Relaxed structures: GaAlN2

A uniaxial stress strained GaAlN2 along [1-100]. Positive strain is tensile. The atoms and the rest of the lattice relaxed, so that the only stress is the imposed one.

GaAlN2 (P3m1), -2% uniaxial strain along [1-100], relaxed in PBE (VASP):
{"group": "Cm", "cell": {"a": 5.385, "b": 3.193, "c": 10.308, "beta": 90.0}, "sites": [["Al", "2a", 0.0005, 0, 0.2532], ["Al", "2a", 0.1658, 0.5, 0.496], ["Ga", "2a", 0.001, 0, 0.7455], ["Ga", "2a", 0.166, 0.5, 0.0023], ["N", "2a", 0.0025, 0, 0.553], ["N", "2a", 0.003, 0, 0.0683], ["N", "2a", 0.1639, 0.5, 0.311], ["N", "2a", 0.164, 0.5, 0.8107]]}

GaAlN2 (P3m1), -1% uniaxial strain along [1-100], relaxed in PBE (VASP):
{"group": "Cm", "cell": {"a": 5.44, "b": 3.182, "c": 10.292, "beta": 90.0}, "sites": [["Al", "2a", 0.0002, 0, 0.2534], ["Al", "2a", 0.1663, 0.5, 0.4962], ["Ga", "2a", 0.0005, 0, 0.7457], ["Ga", "2a", 0.1663, 0.5, 0.0026], ["N", "2a", 0.0012, 0, 0.5528], ["N", "2a", 0.0014, 0, 0.0681], ["N", "2a", 0.1654, 0.5, 0.3108], ["N", "2a", 0.1654, 0.5, 0.8104]]}

GaAlN2 (P3m1), +1% uniaxial strain along [1-100], relaxed in PBE (VASP):
{"group": "Cm", "cell": {"a": 5.55, "b": 3.163, "c": 10.258, "beta": 90.0}, "sites": [["Al", "2a", 0.0002, 0, 0.2538], ["Al", "2a", 0.333, 0, 0.4965], ["Ga", "2a", 0.0004, 0, 0.7462], ["Ga", "2a", 0.333, 0, 0.0031], ["N", "2a", 0.0011, 0, 0.5524], ["N", "2a", 0.0013, 0, 0.0676], ["N", "2a", 0.3321, 0, 0.81], ["N", "2a", 0.3321, 0, 0.3104]]}

GaAlN2 (P3m1), +2% uniaxial strain along [1-100], relaxed in PBE (VASP):
{"group": "Cm", "cell": {"a": 5.605, "b": 3.155, "c": 10.239, "beta": 90.0}, "sites": [["Al", "2a", 0.0004, 0, 0.254], ["Al", "2a", 0.3327, 0, 0.4967], ["Ga", "2a", 0.0008, 0, 0.7464], ["Ga", "2a", 0.3327, 0, 0.0033], ["N", "2a", 0.0021, 0, 0.5522], ["N", "2a", 0.0025, 0, 0.0674], ["N", "2a", 0.331, 0, 0.8097], ["N", "2a", 0.331, 0, 0.3102]]}

GaAlN2 (P3m1), +2% uniaxial strain along [1-100], other dimensions held, relaxed in PBE (VASP):
{"group": "Cm", "cell": {"a": 5.605, "b": 3.173, "c": 10.276, "beta": 90.0}, "sites": [["Al", "2a", 0.0003, 0, 0.7461], ["Al", "2a", 0.3329, 0, 0.5033], ["Ga", "2a", 0.0006, 0, 0.2536], ["Ga", "2a", 0.3329, 0, 0.9967], ["N", "2a", 0.0016, 0, 0.4478], ["N", "2a", 0.0019, 0, 0.9325], ["N", "2a", 0.3315, 0, 0.1902], ["N", "2a", 0.3316, 0, 0.6897]]}
